Relaxed structures: BaTiRhP2

One point defect at a time was put into BaTiRhP2: Ti vacancy; Ti-on-Rh antisite. The perfect cell has 25 atoms. Its lattice was held, and the atoms relaxed.

BaTiRhP2 (I-4m2), relaxed in r2SCAN (VASP):
{"group": "I-4m2", "cell": {"a": 3.973, "c": 13.196}, "sites": [["Ba", "2a", 0, 0, 0], ["P", "4e", 0, 0, 0.3556], ["Rh", "2c", 0, 0.5, 0.25], ["Ti", "2d", 0, 0.5, 0.75]]}

A neutral Ti vacancy in BaTiRhP2 (I-4m2), 25-atom cell, relaxed in r2SCAN (VASP):
{"group": "I-4", "cell": {"a": 8.885, "c": 13.196}, "sites": [["Ba", "2b", 0, 0, 0.5], ["Ba", "8g", 0.096, 0.6945, 0.9918], ["P", "4e", 0, 0, 0.1443], ["P", "8g", 0.1012, 0.6989, 0.6562], ["P", "8g", 0.1015, 0.7002, 0.3586], ["Rh", "2c", 0, 0.5, 0.25], ["Rh", "8g", 0.0988, 0.1992, 0.7496], ["Ti", "8g", 0.0969, 0.2037, 0.2494]]}

A neutral Ti vacancy in BaTiRhP2 (I-4m2), 25-atom cell, relaxed in PBEsol (VASP):
{"group": "I-4", "cell": {"a": 8.816, "c": 12.877}, "sites": [["Ba", "2d", 0, 0.5, 0.75], ["Ba", "8g", 0.0969, 0.1954, 0.2428], ["P", "4f", 0, 0.5, 0.108], ["P", "8g", 0.0987, 0.1939, 0.9055], ["P", "8g", 0.1002, 0.2, 0.6106], ["Rh", "2b", 0, 0, 0.5], ["Rh", "8g", 0.0997, 0.6972, 0.9993], ["Ti", "8g", 0.099, 0.7031, 0.4996]]}

A neutral Ti-on-Rh antisite in BaTiRhP2 (I-4m2), 25-atom cell, relaxed in r2SCAN (VASP):
{"group": "I-4", "cell": {"a": 8.885, "c": 13.196}, "sites": [["Ba", "2a", 0, 0, 0], ["Ba", "8g", 0.1025, 0.7027, 0.4967], ["P", "4e", 0, 0, 0.3589], ["P", "8g", 0.0921, 0.7018, 0.144], ["P", "8g", 0.1008, 0.7014, 0.8565], ["Rh", "8g", 0.1103, 0.1991, 0.2548], ["Ti", "2c", 0, 0.5, 0.25], ["Ti", "2d", 0, 0.5, 0.75], ["Ti", "8g", 0.1013, 0.1916, 0.7497]]}

A neutral Ti-on-Rh antisite in BaTiRhP2 (I-4m2), 25-atom cell, relaxed in PBEsol (VASP):
{"group": "I-4", "cell": {"a": 8.816, "c": 12.877}, "sites": [["Ba", "2b", 0, 0, 0.5], ["Ba", "8g", 0.1023, 0.7022, 0.9969], ["P", "4e", 0, 0, 0.1389], ["P", "8g", 0.0929, 0.7021, 0.6422], ["P", "8g", 0.101, 0.7024, 0.3594], ["Rh", "8g", 0.1086, 0.1994, 0.7551], ["Ti", "2c", 0, 0.5, 0.25], ["Ti", "2d", 0, 0.5, 0.75], ["Ti", "8g", 0.1008, 0.1932, 0.2494]]}
